Relaxed structures: GaIn4As2Sb3

In GaIn4As2Sb3, a fraction x of the As atoms was replaced by P. Every composition used one cell of 20 atoms with 4 of these sites, and the atoms and the lattice relaxed.

GaIn4As2Sb3 (Cm), relaxed in r2SCAN (VASP):
{"group": "Cm", "cell": {"a": 7.682, "b": 4.475, "c": 18.379, "beta": 97.83}, "sites": [["As", "2a", 0.2516, 0.5, 0.2514], ["As", "2a", 0.4497, 0.5, 0.8477], ["Ga", "2a", 0.1986, 0, 0.6004], ["In", "2a", 0.1008, 0.5, 0.8029], ["In", "2a", 0.2978, 0.5, 0.3963], ["In", "2a", 0.4027, 0, 0.2066], ["In", "2a", 0.4972, 0.5, 0.9926], ["Sb", "2a", 0.0481, 0.5, 0.6465], ["Sb", "2a", 0.1521, 0, 0.4547], ["Sb", "2a", 0.3513, 0, 0.0509]]}

GaIn4As2Sb3 (Cm), relaxed in PBEsol (VASP):
{"group": "Cm", "cell": {"a": 7.641, "b": 4.461, "c": 18.286, "beta": 97.76}, "sites": [["As", "2a", 0.2511, 0.5, 0.2512], ["As", "2a", 0.4495, 0.5, 0.8475], ["Ga", "2a", 0.1993, 0, 0.6006], ["In", "2a", 0.1004, 0.5, 0.8028], ["In", "2a", 0.2979, 0.5, 0.3963], ["In", "2a", 0.402, 0, 0.2066], ["In", "2a", 0.4971, 0.5, 0.9926], ["Sb", "2a", 0.0488, 0.5, 0.6465], ["Sb", "2a", 0.1524, 0, 0.4547], ["Sb", "2a", 0.3514, 0, 0.051]]}

Ga2In8As3PSb6 (Pm), relaxed in PBEsol (VASP):
{"group": "Pm", "cell": {"a": 7.612, "b": 4.446, "c": 18.232, "beta": 97.75}, "sites": [["As", "1a", 0.0505, 0, 0.1507], ["As", "1b", 0.5506, 0.5, 0.153], ["As", "1b", 0.7487, 0.5, 0.749], ["Ga", "1a", 0.8023, 0, 0.3999], ["Ga", "1b", 0.3004, 0.5, 0.401], ["In", "1a", 0.0024, 0, 0.005], ["In", "1a", 0.2037, 0, 0.6081], ["In", "1a", 0.3992, 0, 0.1978], ["In", "1a", 0.5897, 0, 0.7915], ["In", "1b", 0.1031, 0.5, 0.7909], ["In", "1b", 0.5035, 0.5, 0.0077], ["In", "1b", 0.7018, 0.5, 0.6038], ["In", "1b", 0.9006, 0.5, 0.1965], ["P", "1a", 0.2478, 0, 0.749], ["Sb", "1a", 0.4515, 0, 0.3547], ["Sb", "1a", 0.6465, 0, 0.9477], ["Sb", "1a", 0.8499, 0, 0.5461], ["Sb", "1b", 0.1501, 0.5, 0.9469], ["Sb", "1b", 0.3458, 0.5, 0.5473], ["Sb", "1b", 0.9517, 0.5, 0.3531]]}

GaIn4AsPSb3 (Pm), relaxed in PBEsol (VASP):
{"group": "Pm", "cell": {"a": 7.587, "b": 4.427, "c": 18.173, "beta": 97.76}, "sites": [["As", "1a", 0.0506, 0, 0.1509], ["As", "1b", 0.749, 0.5, 0.7503], ["Ga", "1a", 0.8023, 0, 0.4], ["Ga", "1b", 0.2996, 0.5, 0.3987], ["In", "1a", 0.0019, 0, 0.005], ["In", "1a", 0.2047, 0, 0.6074], ["In", "1a", 0.4044, 0, 0.1954], ["In", "1a", 0.5892, 0, 0.793], ["In", "1b", 0.1045, 0.5, 0.7915], ["In", "1b", 0.5054, 0.5, 0.0122], ["In", "1b", 0.7015, 0.5, 0.6046], ["In", "1b", 0.8926, 0.5, 0.1947], ["P", "1a", 0.2481, 0, 0.7486], ["P", "1b", 0.5499, 0.5, 0.1534], ["Sb", "1a", 0.4524, 0, 0.3528], ["Sb", "1a", 0.6448, 0, 0.9497], ["Sb", "1a", 0.8499, 0, 0.5464], ["Sb", "1b", 0.153, 0.5, 0.9478], ["Sb", "1b", 0.3463, 0.5, 0.5456], ["Sb", "1b", 0.9498, 0.5, 0.3519]]}

Ga2In8AsP3Sb6 (Pm), relaxed in PBEsol (VASP):
{"group": "Pm", "cell": {"a": 7.56, "b": 4.411, "c": 18.126, "beta": 97.77}, "sites": [["As", "1b", 0.5505, 0.5, 0.1514], ["Ga", "1a", 0.8006, 0, 0.3992], ["Ga", "1b", 0.3013, 0.5, 0.4015], ["In", "1a", 0.0046, 0, 0.0101], ["In", "1a", 0.2031, 0, 0.6089], ["In", "1a", 0.3922, 0, 0.1954], ["In", "1a", 0.5975, 0, 0.7898], ["In", "1b", 0.0956, 0.5, 0.7907], ["In", "1b", 0.5021, 0.5, 0.0054], ["In", "1b", 0.7044, 0.5, 0.6074], ["In", "1b", 0.9051, 0.5, 0.1948], ["P", "1a", 0.0497, 0, 0.1518], ["P", "1a", 0.249, 0, 0.7504], ["P", "1b", 0.7489, 0.5, 0.7487], ["Sb", "1a", 0.4496, 0, 0.3532], ["Sb", "1a", 0.6507, 0, 0.9467], ["Sb", "1a", 0.8487, 0, 0.5463], ["Sb", "1b", 0.1459, 0.5, 0.9477], ["Sb", "1b", 0.3481, 0.5, 0.5482], ["Sb", "1b", 0.9523, 0.5, 0.3524]]}

GaIn4P2Sb3 (Cm), relaxed in r2SCAN (VASP):
{"group": "Cm", "cell": {"a": 7.576, "b": 4.411, "c": 18.166, "beta": 97.83}, "sites": [["Ga", "2a", 0.1993, 0, 0.6005], ["In", "2a", 0.1017, 0.5, 0.8067], ["In", "2a", 0.2966, 0.5, 0.392], ["In", "2a", 0.4032, 0, 0.2087], ["In", "2a", 0.4961, 0.5, 0.9902], ["P", "2a", 0.251, 0.5, 0.2503], ["P", "2a", 0.4495, 0.5, 0.8484], ["Sb", "2a", 0.0493, 0.5, 0.6485], ["Sb", "2a", 0.152, 0, 0.4533], ["Sb", "2a", 0.3512, 0, 0.0514]]}

GaIn4P2Sb3 (Cm), relaxed in PBEsol (VASP):
{"group": "Cm", "cell": {"a": 7.529, "b": 4.396, "c": 18.073, "beta": 97.75}, "sites": [["Ga", "2a", 0.1995, 0, 0.6007], ["In", "2a", 0.1018, 0.5, 0.8069], ["In", "2a", 0.2961, 0.5, 0.3918], ["In", "2a", 0.4032, 0, 0.2088], ["In", "2a", 0.4958, 0.5, 0.99], ["P", "2a", 0.2511, 0.5, 0.25], ["P", "2a", 0.4496, 0.5, 0.8481], ["Sb", "2a", 0.0497, 0.5, 0.6487], ["Sb", "2a", 0.1519, 0, 0.4534], ["Sb", "2a", 0.3513, 0, 0.0515]]}
